Relaxed structures: TiNiGe

In TiNiGe, every Ti atom was replaced by Sc or Mo. Each began in the structure of TiNiGe, and the atoms and the lattice relaxed within its symmetry.

ScNiGe (Pnma), held on the lattice of TiNiGe, relaxed in r2SCAN (VASP):
{"group": "Pnma", "cell": {"a": 6.231, "b": 3.725, "c": 7.097}, "sites": [["Ge", "4c", 0.204, 0.75, 0.5937], ["Ni", "4c", 0.1859, 0.25, 0.4122], ["Sc", "4c", 0.0019, 0.25, 0.8012]]}

ScNiGe (Pnma), held on the lattice of TiNiGe, relaxed in PBEsol (VASP):
{"group": "Pnma", "cell": {"a": 6.179, "b": 3.708, "c": 7.075}, "sites": [["Ge", "4c", 0.2047, 0.75, 0.5941], ["Ni", "4c", 0.1864, 0.25, 0.412], ["Sc", "4c", 0.0024, 0.25, 0.8014]]}
